Relaxed structures: MnSe2O6

A uniaxial stress strained MnSe2O6 along [001]. Positive strain is tensile. Indices refer to the conventional cell of the ordered crystal (P21/c). The atoms and the rest of the lattice relaxed, so that the only stress is the imposed one.

MnSe2O6 (P21/c), spin-polarized, relaxed in r2SCAN (VASP):
{"group": "P2_1/c", "cell": {"a": 5.075, "b": 6.776, "c": 8.808, "beta": 124.26}, "sites": [["Mn", "2a", 0, 0, 0], ["O", "4e", 0.1942, 0.5841, 0.7454], ["O", "4e", 0.284, 0.2189, 0.0847], ["O", "4e", 0.2936, 0.6603, 0.4898], ["Se", "4e", 0.3141, 0.6735, 0.2997]]}

MnSe2O6 (P21/c), spin-polarized, relaxed in PBEsol (VASP):
{"group": "P2_1/c", "cell": {"a": 5.066, "b": 6.672, "c": 8.786, "beta": 124.37}, "sites": [["Mn", "2a", 0, 0, 0], ["O", "4e", 0.1905, 0.5789, 0.7468], ["O", "4e", 0.2779, 0.2248, 0.082], ["O", "4e", 0.3015, 0.6609, 0.4972], ["Se", "4e", 0.318, 0.674, 0.3029]]}

MnSe2O6 (P21/c), -1.5% uniaxial strain along [001], spin-polarized, relaxed in r2SCAN (VASP):
{"group": "P2_1/c", "cell": {"a": 5.06, "b": 6.87, "c": 8.676, "beta": 124.21}, "sites": [["Mn", "2a", 0, 0, 0], ["O", "4e", 0.1961, 0.5852, 0.7483], ["O", "4e", 0.283, 0.2171, 0.0864], ["O", "4e", 0.296, 0.6569, 0.4907], ["Se", "4e", 0.3138, 0.6747, 0.2971]]}

MnSe2O6 (P21/c), -1.5% uniaxial strain along [001], spin-polarized, relaxed in PBEsol (VASP):
{"group": "P2_1/c", "cell": {"a": 5.055, "b": 6.751, "c": 8.654, "beta": 124.31}, "sites": [["Mn", "2a", 0, 0, 0], ["O", "4e", 0.1942, 0.5787, 0.7504], ["O", "4e", 0.2755, 0.2237, 0.0817], ["O", "4e", 0.3039, 0.6581, 0.4986], ["Se", "4e", 0.319, 0.6761, 0.3013]]}

MnSe2O6 (P21/c), +1.5% uniaxial strain along [001], spin-polarized, relaxed in r2SCAN (VASP):
{"group": "P2_1/c", "cell": {"a": 5.088, "b": 6.694, "c": 8.941, "beta": 124.31}, "sites": [["Mn", "2a", 0, 0, 0], ["O", "4e", 0.1917, 0.584, 0.7422], ["O", "4e", 0.2857, 0.2201, 0.0839], ["O", "4e", 0.2906, 0.6635, 0.4882], ["Se", "4e", 0.3138, 0.6718, 0.3016]]}

MnSe2O6 (P21/c), +1.5% uniaxial strain along [001], spin-polarized, relaxed in PBEsol (VASP):
{"group": "P2_1/c", "cell": {"a": 5.077, "b": 6.588, "c": 8.918, "beta": 124.39}, "sites": [["Mn", "2a", 0, 0, 0], ["O", "4e", 0.1869, 0.5793, 0.7432], ["O", "4e", 0.2803, 0.2261, 0.0822], ["O", "4e", 0.2989, 0.6638, 0.4955], ["Se", "4e", 0.3173, 0.6718, 0.3046]]}

MnSe2O6 (P21/c), +3% uniaxial strain along [001], spin-polarized, relaxed in r2SCAN (VASP):
{"group": "P2_1/c", "cell": {"a": 5.102, "b": 6.613, "c": 9.052, "beta": 124.17}, "sites": [["Mn", "2a", 0, 0, 0], ["O", "4e", 0.1214, 0.7213, 0.4169], ["O", "4e", 0.2886, 0.5839, 0.7391], ["O", "4e", 0.3144, 0.1668, 0.0135], ["Se", "4e", 0.2934, 0.6702, 0.3033]]}

MnSe2O6 (P21/c), +3% uniaxial strain along [001], spin-polarized, relaxed in PBEsol (VASP):
{"group": "P2_1/c", "cell": {"a": 5.089, "b": 6.506, "c": 9.025, "beta": 124.16}, "sites": [["Mn", "2a", 0, 0, 0], ["O", "4e", 0.1175, 0.7272, 0.4174], ["O", "4e", 0.2959, 0.5802, 0.7396], ["O", "4e", 0.3089, 0.1666, 0.0064], ["Se", "4e", 0.2954, 0.6693, 0.306]]}

MnSe2O6 (P21/c), +3% uniaxial strain along [001], other dimensions held, spin-polarized, relaxed in r2SCAN (VASP):
{"group": "P2_1/c", "cell": {"a": 5.124, "b": 6.776, "c": 8.973, "beta": 124.14}, "sites": [["Mn", "2a", 0, 0, 0], ["O", "4e", 0.1191, 0.7139, 0.4133], ["O", "4e", 0.2871, 0.5883, 0.7394], ["O", "4e", 0.3161, 0.1636, 0.0165], ["Se", "4e", 0.2933, 0.6694, 0.2994]]}

MnSe2O6 (P21/c), +3% uniaxial strain along [001], other dimensions held, spin-polarized, relaxed in PBEsol (VASP):
{"group": "P2_1/c", "cell": {"a": 5.115, "b": 6.672, "c": 8.94, "beta": 124.15}, "sites": [["Mn", "2a", 0, 0, 0], ["O", "4e", 0.1174, 0.7198, 0.4152], ["O", "4e", 0.2942, 0.5833, 0.7407], ["O", "4e", 0.3097, 0.1641, 0.009], ["Se", "4e", 0.2962, 0.6696, 0.3027]]}
